Magnetic moments of CrMn2SbO6 (P21/c)

The starting structure is Materials Project mp-1105510.

Method
VASP relaxed the atoms and the lattice in PBE+U, with PBE PAW potentials (O, Cr_pv, Mn_pv, Sb), a 520 eV cutoff, Gaussian smearing of 0.05 eV, U = 3.7 eV on Cr d, U = 3.9 eV on Mn d and 4×4×3 k-points along the computed cell's own vectors. r2SCAN was run once at that geometry, with no U, from the same starting spins. Its potential for Cr has the 3p shell in the core. The spins are collinear and spin–orbit coupling is left out, so no moment has an orbital part. An atom's moment is the part within a sphere round it, so the atoms' moments needn't add up to the cell's. In a test, such moments on V to Ni lay typically 0.2 to 0.4 μB from measured ordered moments. In a test, a search of spin orders like the one below ended with antiparallel spins for three in four known antiferromagnets, and with parallel ones for seven in eight ferromagnets.

Computing times, on virtual CPUs of a shared server
Method | k-points | Work | Runs | Total CPU time
PBE+U (VASP) | 4×4×3 | 1 cell of 20 atoms, relaxed | 6 | 2.3 h
r2SCAN (VASP) | 4×4×3 | 1 cell of 20 atoms, fixed geometry | 1 | 43 min
A total includes any relaxation, mostly from another method's geometry, and further runs for band edges, spin states, other properties or references, whose cells and meshes can differ.

The PBE+U formation energy is against the pure elements, each relaxed by the same method but with no U on Cr or Mn. It includes the fitted corrections of Wang et al. (2021) that the Materials Project uses: −0.687 eV for each O, −1.999 eV for each Cr and −1.668 eV for each Mn. In a test on known compounds, such values lay typically 0.05 eV per atom from measured enthalpies, and over 0.18 in one case of ten. It doesn't show whether the crystal is stable against other compounds.

Structure
The crystal is monoclinic (P21/c). Its 20-atom cell in fractional coordinates:
a, b, c = 5.307, 5.446, 7.683 Å; α, β, γ = 90°, 90.36°, 90°
O 0.8103 0.8087 0.4393
O 0.3103 0.6913 0.9393
O 0.1897 0.1913 0.5607
O 0.6897 0.3087 0.0607
O 0.8126 0.8054 0.068
O 0.3126 0.6946 0.568
O 0.1874 0.1946 0.932
O 0.6874 0.3054 0.432
O 0.3788 0.9431 0.2519
O 0.8788 0.5569 0.7519
O 0.6212 0.0569 0.7481
O 0.1212 0.4431 0.2481
Cr 0 0.5 0.5
Cr 0.5 0 0
Mn 0.0127 0.9472 0.7459
Mn 0.9873 0.0528 0.2541
Mn 0.5127 0.5528 0.2459
Mn 0.4873 0.4472 0.7541
Sb 0.5 0 0.5
Sb 0 0.5 0

Spin moments in μB, in the same order of atoms:
PBE+U: −0.01 0.01 −0.01 0.01 0.00 0.00 0.00 0.00 0.01 −0.01 0.01 −0.01 2.92 −2.92 −4.62 −4.62 4.62 4.62 0.00 0.00
r2SCAN: −0.01 0.01 −0.01 0.01 −0.01 0.01 −0.01 0.01 0.00 0.00 0.00 0.00 2.85 −2.85 −4.53 −4.53 4.53 4.53 0.00 0.00

Results
Net spin moment of the 20-atom cell: PBE+U gives 0.00 μB, r2SCAN gives 0.00 μB
Formation energy: PBE+U gives −2.072 eV/atom
Volume: PBE+U gives 11.10 Å³ per atom

In PBE+U the state given has antiparallel spins that cancel, and a gap at the computed k-points. Its spins started with sizes of 4 μB on Cr and 5 μB on Mn. The crystal was first relaxed from a start with parallel spins, and two other patterns of signs were then tried at that geometry. The lower lay 12 meV per atom of Cr or Mn below the first state, so it was relaxed in its turn and is the one given. The first had parallel spins, with a net moment of 26.00 μB for this cell. An order that wasn't tried may lie lower. The relaxation kept the symmetry of the atoms and their starting spins. Any distortions of under 0.02 Å were then averaged out. The crystal started in the space group P-1 and ended in P21/c. That change may belong to this one state at 0 K, and need not be seen in a sample.

Experiment
The measured ordered moment of Mn is 4.8 μB at 2 K (Dos santos-García et al., 2015; it includes the orbital moment). The measured ordered moment of Cr is 2.7 μB at 2 K (Dos santos-García et al., 2015; it includes the orbital moment).